Crystal record: Cu3AsSe4 (P-43m)

Cu3AsSe4 was built from Cu3AsS4 (P-43m) by replacing S by Se.

How was it computed?
Structure relaxed by r2SCAN in the program VASP. Also run on that structure: the hybrid HSE06 (VASP). Relaxed separately: PBEsol (GPAW) and the machine-learned potential MACE-MPA-0.

Computing times, on virtual CPUs of a shared Intel Xeon server
Method | k-points | One run
r2SCAN (VASP) | 8×8×8 | not given
r2SCAN (GPAW) | 8×8×8 | 2.8 min on 4 CPUs
PBEsol (GPAW) | 8×8×8 | 2.3 min on 2 CPUs
mTASK (VASP) | 8×8×8 | not given
r2SCAN+D4 (VASP) | 8×8×8 | not given
HSE06 (VASP) | 8×8×8 | not given
MACE-MPA-0 | n/a | under 1 s on 1 CPU
One run is the wall time to compute the 8-atom cell from scratch, at fixed geometry with those k-points, plus any analysis of its bands, orbitals and charges, which differs between methods. HSE06 (VASP) takes its exact exchange from every second k-point along each axis.

HSE06 tends to make a metal's bands too wide and its moments too large, so a GGA is often nearer to measurement. The density of states is a broadened average over interpolated bands, and can be 20% or more from the value at the Fermi level itself.

Where are the atoms?
{"space_group": "P-43m (No. 215)", "abc_angstrom": [5.559, 5.559, 5.559], "angles": [90, 90, 90], "sites": [["Se", "4e", 0.2581, 0.2581, 0.2581], ["Cu", "3c", 0, 0.5, 0.5], ["As", "1a", 0, 0, 0]]}

What does the calculation predict?
Property | Method and value
Formation energy (eV/atom) | r2SCAN gives −0.194, PBEsol gives −0.124, MACE-MPA-0 gives −0.145
Volume per atom (Å³) | r2SCAN gives 21.47, PBEsol gives 21.16, MACE-MPA-0 gives 22.32
Bulk modulus (GPa) | MACE-MPA-0 gives 53
Density of states within 0.4 eV of E_F (states/eV per atom) | r2SCAN gives 0.43, HSE06 gives 0.23, PBEsol gives 0.46

It has no band gap in r2SCAN, and the states at the Fermi level are mainly Cu d and Se p. It has none in HSE06 either.

What is known of its stability?
At 0 K, MACE-MPA-0 finds no imaginary vibration in a supercell of 64 atoms.